Relaxed structures from a DFT study of interstitial Ru in Sb2Te3 (R-3m)

They can include metastable forms and reference structures, such as a clean host or a free molecule. Learned potentials proposed many of the starting structures, and made any amorphous part.

A periodic cell (RuSb38Te57, charge +2, atomic moments summing to 1.5 μB), relaxed in r2SCAN+rVV10:
96
Lattice="-4.2864 9.8991 -10.3073 -15.0026 3.7122 0 -4.2864 12.3739 10.3073" pbc="T T T"
Sb -12.891 12.308 -8.41
Sb -8.581 12.318 -8.414
Sb -17.186 12.359 -8.4
Te -4.283 7.403 -6.703
Te -15.011 11.125 -6.71
Te -10.719 11.124 -6.699
Te -6.428 11.137 -6.7
Te -17.135 14.831 -6.717
Te -12.864 14.783 -6.723
Te -8.603 14.858 -6.702
Te -12.877 17.348 -3.803
Te -10.729 6.177 -3.704
Te -6.417 6.194 -3.692
Te -17.14 9.902 -3.679
Te -12.869 9.911 -3.707
Te -8.579 9.892 -3.71
Te -4.278 9.882 -3.698
Te -15.031 13.628 -3.668
Te -10.734 13.636 -3.687
Te -6.44 13.607 -3.712
Te -17.185 17.295 -3.695
Te -8.559 17.325 -3.686
Sb -12.813 19.816 -2.215
Sb -12.859 4.965 -1.986
Sb -8.565 4.962 -2.041
Sb -4.263 5.006 -1.987
Sb -14.959 8.683 -1.991
Sb -10.704 8.665 -2.036
Sb -6.44 8.67 -2.009
Sb -17.16 12.351 -1.99
Sb -12.855 12.395 -2.03
Sb -8.587 12.374 -2.028
Sb -19.34 16.056 -2.045
Sb -15.098 16.106 -2.007
Sb -10.609 16.113 -1.967
Sb -6.441 16.078 -1.997
Sb -17.185 19.737 -1.955
Sb -8.512 19.786 -1.98
Te -8.579 7.394 -0.087
Te -10.748 11.146 -0.083
Te -6.44 11.159 -0.065
Te -8.596 14.847 -0.086
Te -17.171 14.867 -0.051
Te -17.134 22.235 -0.056
Te -21.446 22.265 -0.065
Te -10.71 3.722 -0.025
Te -6.433 3.712 -0.044
Te -2.146 3.71 -0.049
Te -12.853 7.43 -0.032
Te -4.303 7.444 -0.035
Te -14.995 11.133 -0.014
Te -12.834 14.836 0.006
Te -19.299 18.526 -0.024
Te -14.974 18.549 -0.033
Te -10.696 18.553 -0.005
Te -12.847 22.291 -0.012
Sb -8.615 9.885 1.755
Sb -10.717 6.142 1.914
Sb -15.009 6.172 1.919
Sb -17.204 9.904 1.939
Sb -12.915 9.899 1.926
Sb -15.012 13.63 1.903
Sb -10.839 13.585 1.905
Sb -12.841 17.324 1.947
Sb -8.622 17.314 1.888
Sb -17.055 17.376 1.858
Sb -19.29 21.023 1.943
Sb -10.716 21.027 1.939
Sb -14.99 21.051 1.938
Sb -6.489 6.129 1.961
Sb -4.287 9.959 1.958
Sb -6.35 13.594 2.032
Te -15.016 8.662 3.597
Te -17.163 12.394 3.598
Te -12.905 12.39 3.599
Te -19.225 16.113 3.62
Te -15.007 16.097 3.6
Te -10.709 16.066 3.604
Te -6.396 16.068 3.632
Te -17.144 19.801 3.598
Te -12.852 19.806 3.622
Te -10.593 8.718 3.652
Te -6.597 8.773 3.667
Te -8.581 12.171 3.672
Ru -8.532 9.947 5.296
Te -10.723 11.084 6.519
Te -6.37 11.189 6.479
Te -14.984 11.122 6.646
Te -17.131 14.848 6.647
Te -12.826 14.836 6.642
Te -8.578 14.871 6.63
Te -19.297 18.58 6.646
Sb -14.966 13.613 8.312
Sb -10.651 13.669 8.339
Sb -6.436 13.681 8.319
Te -4.292 12.372 10.263

A periodic cell (RuSb38Te57, charge -2), relaxed in r2SCAN+rVV10:
96
Lattice="-4.2864 9.8991 -10.3073 -15.0026 3.7122 0 -4.2864 12.3739 10.3073" pbc="T T T"
Sb -17.138 12.386 -8.405
Sb -12.861 12.367 -8.371
Sb -8.596 12.368 -8.373
Te -4.303 7.466 -6.689
Te -6.439 11.137 -6.697
Te -14.963 11.2 -6.666
Te -10.721 11.152 -6.671
Te -17.172 14.817 -6.698
Te -12.853 14.876 -6.656
Te -8.565 14.859 -6.665
Te -6.41 6.077 -3.757
Te -10.71 6.203 -3.662
Te -8.573 9.915 -3.702
Te -6.401 13.646 -3.66
Te -10.791 13.68 -3.719
Te -17.049 17.368 -3.703
Te -12.845 9.912 -3.648
Te -4.266 9.943 -3.649
Te -17.121 9.971 -3.635
Te -15.01 13.633 -3.642
Te -12.851 17.333 -3.627
Te -8.545 17.314 -3.642
Sb -12.822 4.97 -1.967
Sb -8.507 4.992 -2.006
Sb -4.295 4.965 -2.019
Sb -10.66 8.701 -1.987
Sb -6.388 8.665 -2.026
Sb -12.79 12.4 -1.97
Sb -8.57 12.424 -2.023
Sb -19.228 16.125 -1.961
Sb -14.984 16.098 -1.965
Sb -6.39 16.107 -1.967
Sb -17.122 19.775 -1.958
Sb -8.549 19.783 -1.974
Sb -14.965 8.704 -1.934
Sb -17.092 12.395 -1.931
Sb -10.695 16.048 -1.923
Sb -12.839 19.781 -1.947
Te -6.435 11.136 -0.358
Te -10.707 3.73 -0.017
Te -6.416 3.747 -0.026
Te -2.145 3.731 -0.012
Te -12.841 7.441 -0.013
Te -8.546 7.424 -0.034
Te -4.303 7.419 -0.042
Te -10.684 11.145 -0.036
Te -14.986 11.163 0.009
Te -12.825 14.833 0
Te -8.547 14.835 -0.028
Te -17.14 14.887 0.026
Te -19.262 18.568 0.029
Te -14.985 18.553 0.036
Te -10.709 18.557 -0.008
Te -21.41 22.26 0.016
Te -17.128 22.29 0.013
Te -12.871 22.288 -0.003
Sb -15.036 6.159 1.893
Sb -8.586 9.83 1.928
Sb -4.154 9.795 1.889
Sb -12.877 17.303 1.937
Sb -10.747 21.014 1.941
Sb -10.731 6.218 2.026
Sb -6.43 6.215 1.995
Sb -17.112 9.919 2
Sb -12.823 9.855 1.999
Sb -10.669 13.602 1.965
Sb -6.399 13.667 1.992
Sb -17.206 17.291 2.019
Sb -8.533 17.342 2.021
Sb -15.035 21.016 1.961
Sb -15.005 13.56 2.073
Sb -19.341 21.046 2.057
Ru -6.332 11.08 2.216
Te -15.014 8.621 3.606
Te -10.686 16.053 3.638
Te -12.855 19.779 3.64
Te -6.423 8.664 3.711
Te -8.491 12.322 3.686
Te -12.785 12.37 3.657
Te -19.308 16.111 3.748
Te -14.991 16.084 3.67
Te -17.142 19.792 3.681
Te -10.846 8.592 3.769
Te -16.935 12.273 3.838
Te -6.422 16.354 3.83
Te -14.95 11.118 6.669
Te -6.413 11.115 6.674
Te -10.72 11.179 6.684
Te -17.122 14.848 6.662
Te -12.871 14.842 6.655
Te -8.544 14.81 6.651
Te -19.282 18.61 6.67
Sb -6.41 13.653 8.336
Sb -14.956 13.64 8.353
Sb -10.72 13.617 8.376
Te -19.279 16.074 10.291

A periodic cell (RuSb38Te57, charge -1, atomic moments summing to 0.7 μB), relaxed in r2SCAN+rVV10:
96
Lattice="-4.2864 9.8991 -10.3073 -15.0026 3.7122 0 -4.2864 12.3739 10.3073" pbc="T T T"
Te -4.288 9.903 -10.298
Sb -12.889 12.315 -8.341
Sb -8.573 12.325 -8.33
Sb -17.19 12.373 -8.345
Te -15.016 11.133 -6.651
Te -17.143 14.83 -6.658
Te -8.59 14.823 -6.666
Te -4.287 7.417 -6.642
Te -10.724 11.119 -6.65
Te -6.419 11.139 -6.642
Te -12.855 14.817 -6.648
Te -12.874 17.504 -3.733
Te -10.711 6.188 -3.624
Te -6.416 6.197 -3.61
Te -17.141 9.903 -3.619
Te -12.852 9.912 -3.62
Te -8.56 9.899 -3.622
Te -4.286 9.895 -3.604
Te -15.026 13.628 -3.645
Te -10.714 13.638 -3.621
Te -6.421 13.609 -3.611
Te -17.197 17.289 -3.639
Te -8.544 17.318 -3.62
Sb -15.056 16.089 -2.02
Sb -10.67 16.107 -1.963
Sb -17.113 19.759 -2.019
Sb -8.567 19.816 -1.99
Sb -12.854 4.965 -1.94
Sb -8.571 5.031 -1.894
Sb -4.258 5.001 -1.913
Sb -14.958 8.666 -1.932
Sb -10.691 8.675 -1.938
Sb -6.408 8.659 -1.934
Sb -17.113 12.375 -1.945
Sb -12.798 12.374 -1.892
Sb -8.56 12.377 -1.934
Sb -19.355 16.043 -1.872
Sb -6.412 16.095 -1.929
Sb -12.848 19.805 -1.885
Te -10.715 3.712 0.021
Te -6.432 3.702 0.022
Te -2.134 3.697 0.013
Te -12.851 7.422 0.017
Te -8.582 7.4 0.002
Te -4.284 7.45 0.035
Te -14.99 11.136 0.043
Te -10.735 11.144 -0.014
Te -6.444 11.127 0.023
Te -12.848 14.842 0.049
Te -17.133 14.854 0.019
Te -8.585 14.856 -0.011
Te -19.274 18.557 0.026
Te -14.987 18.555 0.013
Te -10.696 18.562 0.033
Te -17.145 22.249 0.01
Te -21.447 22.286 -0.005
Te -12.847 22.295 0.03
Sb -6.365 13.622 1.944
Sb -19.324 21.067 1.939
Sb -10.686 6.148 1.992
Sb -6.444 6.098 1.951
Sb -14.996 6.172 1.968
Sb -17.179 9.877 1.967
Sb -12.881 9.904 1.985
Sb -4.275 9.938 1.988
Sb -15.015 13.6 1.989
Sb -10.772 13.594 1.962
Sb -17.118 17.343 2
Sb -12.866 17.319 1.973
Sb -8.6 17.316 1.973
Sb -15.024 21.017 1.966
Sb -10.739 21.025 1.977
Sb -8.584 9.889 2.257
Te -15.004 8.673 3.649
Te -6.426 16.075 3.631
Te -17.144 12.374 3.669
Te -12.858 12.366 3.669
Te -19.244 16.122 3.67
Te -14.991 16.091 3.677
Te -10.714 16.056 3.655
Te -17.139 19.808 3.652
Te -12.854 19.796 3.662
Te -10.778 8.615 3.825
Te -6.402 8.672 3.785
Te -8.551 12.409 3.777
Ru -8.632 9.882 4.942
Te -10.563 11.021 6.548
Te -6.572 11.072 6.533
Te -14.992 11.123 6.672
Te -17.134 14.844 6.678
Te -12.838 14.839 6.67
Te -8.576 14.902 6.699
Te -19.293 18.572 6.69
Sb -14.948 13.62 8.347
Sb -6.46 13.619 8.337
Sb -10.706 13.665 8.322

A periodic cell (RuSb38Te57, charge +1, atomic moments summing to 0.7 μB), relaxed in r2SCAN+rVV10:
96
Lattice="-4.2864 9.8991 -10.3073 -15.0026 3.7122 0 -4.2864 12.3739 10.3073" pbc="T T T"
Te -4.298 9.892 -10.271
Sb -12.861 12.335 -8.308
Sb -17.169 12.375 -8.304
Sb -8.563 12.359 -8.266
Te -4.279 7.419 -6.576
Te -15.004 11.141 -6.6
Te -10.718 11.136 -6.583
Te -6.413 11.14 -6.579
Te -17.137 14.849 -6.609
Te -12.861 14.831 -6.595
Te -8.589 14.86 -6.595
Te -8.575 9.887 -3.658
Te -15.027 13.628 -3.664
Te -17.181 17.296 -3.656
Te -12.853 17.508 -3.704
Te -10.728 6.178 -3.643
Te -6.434 6.188 -3.643
Te -17.137 9.9 -3.648
Te -12.858 9.913 -3.641
Te -4.296 9.893 -3.645
Te -10.716 13.627 -3.639
Te -6.43 13.602 -3.643
Te -8.534 17.297 -3.635
Sb -6.444 8.649 -1.951
Sb -10.728 8.654 -1.956
Sb -17.16 12.373 -1.976
Sb -8.584 12.357 -1.957
Sb -15.072 16.093 -2.029
Sb -17.14 19.734 -1.964
Sb -12.874 4.949 -1.935
Sb -8.577 4.995 -1.908
Sb -4.274 4.992 -1.929
Sb -14.981 8.659 -1.937
Sb -12.821 12.37 -1.904
Sb -19.363 16.039 -1.894
Sb -10.628 16.087 -1.93
Sb -6.42 16.059 -1.931
Sb -8.541 19.758 -1.933
Sb -12.85 19.788 -1.786
Te -6.424 3.703 0.027
Te -2.143 3.687 0.007
Te -12.854 7.421 0.025
Te -8.573 7.399 0.006
Te -4.287 7.441 0.041
Te -10.73 11.141 0.005
Te -6.446 11.138 0.023
Te -17.137 14.865 0.022
Te -8.59 14.857 -0.01
Te -19.269 18.545 0.047
Te -21.447 22.284 0.011
Te -17.141 22.264 0.03
Te -10.714 3.722 0.053
Te -14.988 11.13 0.056
Te -12.842 14.844 0.08
Te -15.007 18.539 0.078
Te -10.698 18.549 0.077
Te -12.86 22.299 0.081
Sb -10.679 6.134 1.994
Sb -6.469 6.146 2.004
Sb -14.982 6.181 2.001
Sb -17.168 9.908 2.018
Sb -12.89 9.937 1.98
Sb -4.267 9.935 1.987
Sb -14.995 13.629 2.01
Sb -10.799 13.601 1.978
Sb -6.365 13.589 2.024
Sb -17.109 17.338 2.045
Sb -12.846 17.331 2.047
Sb -8.566 17.314 2.039
Sb -14.99 21.033 2.021
Sb -10.708 21.039 2.032
Sb -19.262 21.057 2.013
Sb -8.59 9.893 2.23
Te -14.993 8.673 3.695
Te -17.16 12.384 3.702
Te -12.871 12.373 3.707
Te -19.281 16.093 3.724
Te -14.999 16.08 3.745
Te -10.709 16.061 3.718
Te -6.408 16.077 3.707
Te -17.152 19.806 3.727
Te -12.858 19.81 3.739
Te -10.736 8.65 3.825
Te -6.405 8.658 3.818
Te -8.572 12.37 3.821
Ru -8.579 9.879 5.015
Te -10.572 11.037 6.605
Te -6.579 11.042 6.609
Te -14.975 11.111 6.666
Te -17.154 14.832 6.669
Te -12.834 14.819 6.651
Te -8.566 14.893 6.669
Te -19.307 18.553 6.674
Sb -14.96 13.591 8.341
Sb -10.684 13.65 8.322
Sb -6.465 13.645 8.368

A periodic cell (RuSb38Te57), relaxed in r2SCAN+rVV10:
96
Lattice="-4.2864 9.8991 -10.3073 -15.0026 3.7122 0 -4.2864 12.3739 10.3073" pbc="T T T"
Te -4.291 9.899 -10.303
Sb -12.861 12.341 -8.331
Sb -8.563 12.345 -8.315
Sb -17.165 12.386 -8.332
Te -4.282 7.424 -6.616
Te -15.007 11.147 -6.625
Te -10.717 11.133 -6.619
Te -6.416 11.139 -6.612
Te -12.854 14.841 -6.612
Te -17.142 14.854 -6.634
Te -8.586 14.856 -6.636
Te -12.862 17.5 -3.757
Te -10.719 6.181 -3.668
Te -6.427 6.195 -3.664
Te -17.141 9.896 -3.671
Te -12.856 9.911 -3.665
Te -8.573 9.895 -3.678
Te -4.293 9.897 -3.664
Te -15.038 13.621 -3.687
Te -10.723 13.628 -3.666
Te -6.436 13.608 -3.669
Te -17.188 17.29 -3.671
Te -8.546 17.306 -3.66
Sb -12.873 4.949 -1.967
Sb -4.279 4.987 -1.954
Sb -14.981 8.654 -1.962
Sb -10.721 8.654 -1.975
Sb -6.438 8.661 -1.972
Sb -17.147 12.365 -1.988
Sb -8.579 12.365 -1.971
Sb -15.077 16.073 -2.032
Sb -10.657 16.09 -1.981
Sb -6.429 16.066 -1.956
Sb -17.154 19.736 -1.992
Sb -8.563 19.774 -1.973
Sb -8.578 5.005 -1.925
Sb -12.819 12.365 -1.919
Sb -19.363 16.039 -1.921
Sb -12.869 19.781 -1.867
Te -10.713 3.723 0.019
Te -6.428 3.702 0.005
Te -2.143 3.693 -0.01
Te -12.854 7.422 0.001
Te -8.576 7.4 -0.019
Te -4.29 7.437 0.015
Te -14.994 11.135 0.025
Te -10.733 11.143 -0.023
Te -6.447 11.138 0
Te -12.838 14.848 0.045
Te -17.14 14.865 -0.005
Te -8.596 14.86 -0.035
Te -15.004 18.547 0.04
Te -19.273 18.552 0.022
Te -10.697 18.556 0.035
Te -21.44 22.287 -0.013
Te -17.138 22.273 0.004
Te -12.859 22.297 0.036
Sb -6.449 6.138 1.973
Sb -14.985 6.188 1.974
Sb -10.672 6.152 1.987
Sb -17.166 9.896 1.977
Sb -12.877 9.932 1.967
Sb -4.257 9.938 1.978
Sb -14.985 13.628 1.979
Sb -10.77 13.601 1.963
Sb -6.371 13.62 1.97
Sb -17.109 17.347 2.017
Sb -12.846 17.33 2
Sb -8.572 17.326 1.99
Sb -14.996 21.025 1.986
Sb -10.713 21.043 1.988
Sb -19.28 21.07 1.971
Sb -8.572 9.898 2.213
Te -14.99 8.674 3.671
Te -17.141 12.389 3.676
Te -12.856 12.374 3.68
Te -19.281 16.107 3.688
Te -14.986 16.086 3.709
Te -10.706 16.066 3.683
Te -6.406 16.088 3.67
Te -17.144 19.811 3.693
Te -12.852 19.807 3.697
Te -10.747 8.651 3.815
Te -6.419 8.67 3.788
Te -8.568 12.37 3.793
Ru -8.604 9.875 4.984
Te -10.581 11.033 6.555
Te -14.988 11.113 6.642
Te -6.571 11.052 6.558
Te -17.156 14.841 6.635
Te -12.835 14.827 6.618
Te -8.568 14.886 6.638
Te -19.305 18.554 6.643
Sb -14.962 13.608 8.317
Sb -10.699 13.648 8.283
Sb -6.471 13.624 8.331

A periodic cell (RuSb38Te57, charge -2), relaxed in r2SCAN+rVV10:
96
Lattice="-4.2864 9.8991 -10.3073 -15.0026 3.7122 0 -4.2864 12.3739 10.3073" pbc="T T T"
Sb -17.134 12.404 -8.373
Sb -12.846 12.386 -8.35
Sb -8.578 12.386 -8.349
Te -6.439 11.151 -6.651
Te -4.301 7.463 -6.634
Te -14.972 11.207 -6.631
Te -10.717 11.159 -6.635
Te -17.159 14.846 -6.648
Te -12.87 14.89 -6.622
Te -8.576 14.869 -6.616
Te -6.416 6.092 -3.783
Te -10.702 6.194 -3.705
Te -12.849 9.918 -3.69
Te -8.564 9.907 -3.729
Te -4.264 9.928 -3.696
Te -17.121 9.967 -3.684
Te -15.021 13.637 -3.686
Te -6.39 13.628 -3.7
Te -10.788 13.667 -3.742
Te -12.847 17.347 -3.671
Te -8.535 17.312 -3.684
Te -17.058 17.364 -3.718
Sb -12.837 4.96 -1.991
Sb -8.526 4.971 -2.027
Sb -4.299 4.966 -2.038
Sb -14.983 8.694 -1.96
Sb -10.679 8.688 -2.003
Sb -6.4 8.659 -2.029
Sb -17.114 12.387 -1.957
Sb -12.82 12.395 -1.986
Sb -8.577 12.41 -2.028
Sb -10.707 16.045 -1.95
Sb -19.219 16.114 -1.986
Sb -14.985 16.093 -1.994
Sb -6.396 16.087 -1.99
Sb -17.131 19.781 -1.983
Sb -12.847 19.774 -1.959
Sb -8.565 19.78 -1.997
Te -6.423 11.144 -0.343
Te -8.545 7.412 -0.052
Te -10.706 3.722 -0.024
Te -2.143 3.733 -0.009
Te -6.415 3.751 -0.028
Te -12.847 7.438 -0.017
Te -4.305 7.419 -0.035
Te -14.999 11.16 0.01
Te -10.699 11.151 -0.049
Te -12.825 14.836 0.005
Te -8.545 14.834 -0.03
Te -17.128 14.882 0.02
Te -19.259 18.561 0.019
Te -14.986 18.552 0.042
Te -10.702 18.552 0.003
Te -21.414 22.263 0.015
Te -17.13 22.289 0.009
Te -12.866 22.292 0
Sb -15.014 6.184 1.928
Sb -8.586 9.842 1.922
Sb -4.162 9.807 1.909
Sb -10.717 6.226 2.027
Sb -6.423 6.23 2.014
Sb -17.102 9.926 2.039
Sb -12.811 9.864 2.013
Sb -10.648 13.598 1.984
Sb -6.392 13.665 2.006
Sb -17.192 17.293 2.031
Sb -12.862 17.307 1.965
Sb -8.521 17.338 2.05
Sb -15.019 21.022 1.978
Sb -10.724 21.026 1.969
Sb -14.984 13.567 2.095
Sb -19.329 21.054 2.069
Ru -6.342 11.086 2.236
Te -14.997 8.634 3.671
Te -8.509 12.34 3.734
Te -12.772 12.358 3.7
Te -10.686 16.044 3.681
Te -14.994 16.083 3.715
Te -17.151 19.802 3.714
Te -12.854 19.788 3.679
Te -10.831 8.602 3.783
Te -6.433 8.671 3.758
Te -19.315 16.097 3.783
Te -16.962 12.289 3.865
Te -6.421 16.312 3.857
Te -14.946 11.109 6.619
Te -6.417 11.12 6.626
Te -10.697 11.15 6.643
Te -17.123 14.845 6.619
Te -12.863 14.815 6.61
Te -8.543 14.835 6.601
Te -19.281 18.594 6.628
Sb -14.976 13.628 8.332
Sb -10.723 13.609 8.346
Sb -6.431 13.643 8.307
Te -19.28 16.081 10.294

A periodic cell (RuSb38Te57), relaxed in r2SCAN+rVV10:
96
Lattice="-4.2864 9.8991 -10.3073 -15.0026 3.7122 0 -4.2864 12.3739 10.3073" pbc="T T T"
Te -19.287 13.631 -10.273
Sb -17.18 12.346 -8.34
Sb -12.888 12.367 -8.315
Sb -8.592 12.351 -8.07
Te -4.302 7.423 -6.66
Te -15.005 11.144 -6.648
Te -12.87 14.838 -6.635
Te -17.13 14.864 -6.64
Te -10.779 11.09 -6.462
Te -6.412 11.159 -6.496
Te -8.543 14.819 -6.524
Ru -8.634 12.324 -5.323
Te -8.593 10.104 -3.697
Te -10.557 13.475 -3.72
Te -6.561 13.556 -3.716
Te -10.749 6.198 -3.636
Te -6.427 6.22 -3.61
Te -17.152 9.899 -3.608
Te -12.927 9.862 -3.629
Te -4.241 9.902 -3.611
Te -14.994 13.597 -3.617
Te -17.136 17.328 -3.614
Te -12.83 17.304 -3.62
Te -8.564 17.362 -3.611
Sb -10.826 8.644 -2.004
Sb -6.341 8.696 -1.954
Sb -12.864 12.317 -1.981
Sb -19.274 16.113 -1.96
Sb -10.668 16.128 -1.994
Sb -12.84 4.931 -1.932
Sb -4.283 4.946 -1.927
Sb -8.509 4.953 -1.884
Sb -15.097 8.601 -1.879
Sb -17.133 12.375 -1.91
Sb -14.944 16.097 -1.939
Sb -6.442 16.091 -1.945
Sb -17.138 19.808 -1.926
Sb -8.544 19.845 -1.912
Sb -12.853 19.866 -1.885
Sb -8.563 12.37 -1.811
Te -10.696 3.71 0.045
Te -6.441 3.704 0
Te -2.171 3.699 0.027
Te -12.856 7.449 0.008
Te -4.314 7.437 -0.016
Te -14.977 11.115 0.041
Te -10.694 11.129 0.049
Te -12.848 14.833 0.027
Te -17.156 14.86 0.014
Te -19.29 18.564 0.026
Te -14.998 18.561 0.039
Te -10.716 18.555 0.033
Te -12.871 22.244 0.004
Te -21.424 22.266 0.027
Te -17.14 22.273 0.032
Te -8.536 7.423 0.067
Te -6.4 11.139 0.058
Te -8.559 14.879 0.063
Sb -15.02 13.653 1.947
Sb -6.516 6.148 1.966
Sb -14.982 6.212 2.006
Sb -10.718 6.18 1.98
Sb -17.05 9.903 1.957
Sb -12.81 9.924 2.039
Sb -8.559 9.898 2.009
Sb -4.299 9.886 2.004
Sb -10.72 13.599 1.986
Sb -6.446 13.601 2.002
Sb -17.183 17.32 1.983
Sb -12.875 17.271 1.982
Sb -8.574 17.286 2.003
Sb -19.288 21.021 1.978
Sb -14.982 20.995 1.999
Sb -10.758 20.963 1.958
Te -17.122 12.36 3.65
Te -6.412 8.622 3.675
Te -14.961 8.691 3.679
Te -10.69 8.66 3.694
Te -12.856 12.391 3.672
Te -8.57 12.377 3.689
Te -19.283 16.074 3.688
Te -15.006 16.086 3.668
Te -10.72 16.082 3.681
Te -6.416 16.089 3.683
Te -17.141 19.783 3.662
Te -12.846 19.782 3.673
Te -15.01 11.14 6.707
Te -10.716 11.129 6.69
Te -6.419 11.14 6.693
Te -17.134 14.844 6.698
Te -8.568 14.844 6.688
Te -12.853 14.863 6.694
Te -19.292 18.546 6.702
Sb -14.954 13.612 8.389
Sb -10.703 13.614 8.366
Sb -6.423 13.596 8.369

A periodic cell (RuSb20Te30), relaxed in r2SCAN+rVV10:
51
Lattice="10.7161 -3.7122 0 -4.2864 2.4748 -10.3073 0 14.8487 0" pbc="T T T"
Ru 4.298 7.429 -8.812
Sb 2.119 1.216 -8.351
Sb 6.423 1.215 -8.43
Sb 0.027 4.959 -8.36
Sb -2.183 8.666 -8.371
Sb 2.031 8.681 -8.38
Sb 4.254 4.828 -8.329
Sb -0.003 12.335 -8.3
Sb 4.308 12.335 -8.317
Sb -2.16 16.095 -8.346
Sb 6.43 8.695 -7.862
Te 4.257 -0.006 -6.702
Te -2.133 3.741 -6.716
Te 6.412 3.745 -6.642
Te 2.122 3.762 -6.609
Te -0.014 7.407 -6.642
Te 2.173 11.11 -6.638
Te -0.023 14.866 -6.624
Te -2.004 10.999 -6.516
Te 6.411 11.438 -6.438
Te 4.36 7.632 -6.174
Te 8.605 2.403 -3.813
Te 6.426 6.148 -3.802
Te 0.064 9.896 -3.832
Te 6.42 -1.229 -3.725
Te 4.294 2.424 -3.718
Te 0.024 2.474 -3.694
Te 2.134 6.177 -3.715
Te 8.595 9.823 -3.722
Te 4.357 9.933 -3.639
Te 2.161 13.563 -3.646
Sb 8.583 4.913 -2.224
Sb 4.268 4.949 -2.089
Sb 8.524 -2.442 -2.041
Sb 2.103 1.247 -1.979
Sb 6.423 1.227 -2.04
Sb -0.021 4.993 -2.011
Sb 2.169 8.716 -2.001
Sb 6.453 8.654 -2.007
Sb 0.002 12.313 -2.015
Sb 4.221 12.378 -1.848
Te 8.563 -0.078 -0.072
Te 6.499 3.744 -0.111
Te 4.21 7.456 -0.072
Te 4.293 0.03 -0.012
Te 2.146 3.737 -0.04
Te 10.666 3.807 -0.016
Te 8.611 7.249 -0.05
Te 2.13 11.114 -0.025
Te 6.452 11.1 -0.009
Te 0.002 14.81 -0.041

A periodic cell (RuSb38Te57), relaxed in r2SCAN+rVV10:
96
Lattice="-4.2864 9.8991 -10.3073 -15.0026 3.7122 0 -4.2864 12.3739 10.3073" pbc="T T T"
Sb -12.878 12.357 -8.352
Sb -8.598 12.355 -8.387
Sb -17.18 12.335 -8.342
Te -4.289 7.425 -6.684
Te -15.003 11.138 -6.668
Te -6.436 11.141 -6.729
Te -10.716 11.151 -6.68
Te -8.58 14.843 -6.698
Te -17.199 14.846 -6.604
Te -12.887 14.881 -6.605
Te -10.705 6.143 -3.75
Te -17.153 9.899 -3.656
Te -12.898 9.929 -3.748
Te -8.543 9.931 -3.742
Te -10.734 13.635 -3.666
Te -6.421 6.192 -3.648
Te -4.341 9.933 -3.637
Te -14.982 13.588 -3.632
Te -6.418 13.582 -3.612
Te -17.139 17.31 -3.611
Te -12.83 17.302 -3.643
Te -8.534 17.292 -3.611
Sb -10.712 8.672 -2.166
Sb -12.852 4.959 -2.024
Sb -8.598 4.985 -1.962
Sb -4.291 4.962 -1.953
Sb -14.985 8.653 -2.021
Sb -6.424 8.701 -1.993
Sb -17.112 12.338 -1.954
Sb -12.858 12.346 -1.966
Sb -8.55 12.358 -1.995
Sb -15.016 16.086 -1.959
Sb -6.39 16.085 -1.951
Sb -17.155 19.767 -1.979
Sb -12.858 19.79 -1.981
Sb -8.563 19.794 -1.981
Sb -10.705 16.053 -1.942
Sb -19.34 16.027 -1.83
Te -10.725 3.67 -0.07
Te -12.832 7.426 -0.094
Te -15.046 11.134 -0.076
Te -2.12 3.712 -0.019
Te -6.45 3.753 0.001
Te -4.304 7.444 0.02
Te -8.687 7.553 0.034
Te -10.677 10.962 0.015
Te -6.446 11.141 -0.005
Te -17.123 14.823 0.022
Te -12.842 14.805 -0.001
Te -8.563 14.816 0.021
Te -19.255 18.556 0.026
Te -15.003 18.56 -0.011
Te -10.71 18.551 -0.011
Te -21.413 22.279 0.006
Te -17.136 22.294 0.011
Te -12.855 22.273 -0.018
Ru -10.778 8.625 1.531
Sb -15.024 6.166 1.911
Sb -17.201 9.881 1.948
Sb -12.876 17.291 1.93
Sb -8.586 17.299 1.933
Sb -15.023 21.007 1.943
Sb -10.743 21.019 1.923
Sb -10.795 6.045 2.029
Sb -6.485 6.194 1.997
Sb -13.022 9.881 2.025
Sb -4.31 9.867 1.997
Sb -15.004 13.579 1.986
Sb -10.717 13.57 1.98
Sb -6.468 13.606 2.01
Sb -17.171 17.285 1.971
Sb -19.29 21.02 1.969
Sb -8.58 9.89 2.401
Te -17.133 12.362 3.64
Te -14.977 16.04 3.642
Te -10.726 16.073 3.609
Te -6.412 16.111 3.645
Te -17.125 19.789 3.647
Te -12.845 19.775 3.619
Te -15.042 8.594 3.697
Te -12.821 12.323 3.692
Te -19.275 16.078 3.675
Te -6.236 8.54 3.8
Te -8.571 12.61 3.808
Te -10.51 8.765 4.144
Te -15.01 11.087 6.649
Te -6.42 11.123 6.642
Te -17.129 14.828 6.638
Te -19.293 18.551 6.61
Te -10.708 11.189 6.672
Te -12.836 14.894 6.673
Te -8.569 14.89 6.679
Sb -14.993 13.648 8.34
Sb -6.421 13.608 8.326
Sb -10.712 13.646 8.372
Te -19.266 16.088 10.282
